Relaxed structures: Fe2Ni3

Films of Fe2Ni3 with (100) faces were cut to different thicknesses. Each has the bulk's composition, and bare surfaces. Indices refer to the conventional cell of the ordered crystal (C2/m). On the cubic axes of the simpler crystal in which Fe and Ni aren't told apart, (100) is of the type {211}. The in-plane lattice was held at the bulk's, and all atoms relaxed.

The (100) surface of Fe2Ni3 (C2/m), 7.2 Å film, spin-polarized, relaxed in PBEsol (VASP):
10
Lattice="6.0697 0 0 0 2.4723 0 0 0 19.3872" pbc="T T F"
Fe 2.935 1.236 6.612
Ni 0.934 0 7.259
Ni 5.016 1.236 7.841
Ni 3.038 0 8.631
Fe 1.013 1.236 9.351
Fe 4.998 0 10.037
Ni 2.974 1.236 10.757
Ni 0.996 0 11.546
Ni 5.078 1.236 12.129
Fe 3.076 0 12.775
